Crystal record: Ta2As3P (C2/m)

This crystal was built from Nb2As3P (C2/m; itself made from NbAs2 by substitution) by replacing Nb by Ta.

How was it computed?
The geometry is from PBE (VASP, 450 eV cutoff) under symmetry constraints. Values from the machine-learned potential MACE-MPA-0 follow a separate relaxation.

Computing times, on virtual CPUs of a shared server
Method | k-points | One run
PBE (VASP) | 8×8×2 | not given
r2SCAN (GPAW) | 8×8×2 | 6.4 min on 8 CPUs
HSE06 (VASP) | 5×5×1 | not given
MACE-MPA-0 | n/a | under 1 s on 1 CPU
One run is the wall time to compute the 12-atom cell from scratch, at fixed geometry with those k-points, plus any analysis of its bands, orbitals and charges, which differs between methods.

The formation energy's elemental references include orthorhombic P.

Where are the atoms?
The crystal is monoclinic (C2/m). Its primitive cell in extended XYZ format, in Å:
12
Lattice="4.6505 -1.6902 -0.0139 4.6505 1.6902 -0.0139 -1.6842 0 13.6042" pbc="T T T"
P 0.415 0 7.485
P 7.202 0 6.092
As 4.496 0 10.339
As 6.905 0 9.96
As 1.667 0 12.862
As 0.712 0 3.616
As 3.12 0 3.237
As 5.949 0 0.715
Ta -0.978 0 12.259
Ta 3.078 0 8.054
Ta 4.539 0 5.522
Ta 8.594 0 1.317

What is known of its stability?
At 0 K, MACE-MPA-0 finds no imaginary vibration in a supercell of 48 atoms.

What does the calculation predict?
Property | PBE | MACE-MPA-0
Formation energy (eV/atom) | −0.508 | −0.485
Volume per atom (Å³) | 17.81 | 17.73
Bulk modulus (GPa) | n/a | 145

It has no band gap in PBE.